Monoclinic Sc4Y3N7 from first principles

Sc4Y3N7 was derived from Sc4In3N7 (Cm; itself made from ScN by substitution) by replacing In by Y.

How was it computed?
PBEsol: plane-wave DFT (VASP), gave the structure
PET-OMat-S: machine-learned potential, relaxed for itself
r2SCAN: meta-GGA DFT (VASP), at the PBEsol geometry

Computing times, on virtual CPUs of a shared server
Method | k-points | One run
PBEsol (VASP) | 6×6×4 | 3.2 min on 4 CPUs
r2SCAN (VASP) | 6×6×4 | 5.8 min on 6 CPUs
PET-OMat-S | n/a | under 1 s on 1 CPU
One run is the wall time to compute the 14-atom cell from scratch, at fixed geometry with those k-points, plus any analysis of its bands, orbitals and charges, which differs between methods.

Where are the atoms?
The crystal is monoclinic (Cm). Its primitive cell in extended XYZ format, in Å:
14
Lattice="5.1888 -2.333 -0.0016 5.1888 2.333 -0.0016 -1.0399 0 7.2673" pbc="T T T"
N 2.17 0 0.999
N 4.075 0 7.243
N 7.231 0 6.123
N -0.008 0 5.196
N 3.176 0 4.18
N 6.185 0 3.161
N 9.304 0 2.15
Sc 2.095 0 6.201
Sc 5.188 0 5.162
Sc 8.32 0 4.171
Sc 4.138 0 2.115
Y 9.322 0 7.239
Y 1.047 0 3.152
Y 7.269 0 1.022

Y has 6 N at 2.30 to 2.43 Å; Sc has 6 N at 2.24 to 2.36 Å.

What does the calculation predict?
Method | Band gap (eV) | Formation energy (eV/atom) | Volume per atom (Å³) | Bulk modulus (GPa)
PBEsol | 0.00 | −1.941 | 12.57 | n/a
PET-OMat-S | n/a | −1.833 | 12.95 | 170
r2SCAN | 0.45 | n/a | n/a | n/a

It has no band gap in PBEsol.

What is known of its stability?
At 0 K, PET-OMat-S finds no imaginary vibration in a supercell of 56 atoms.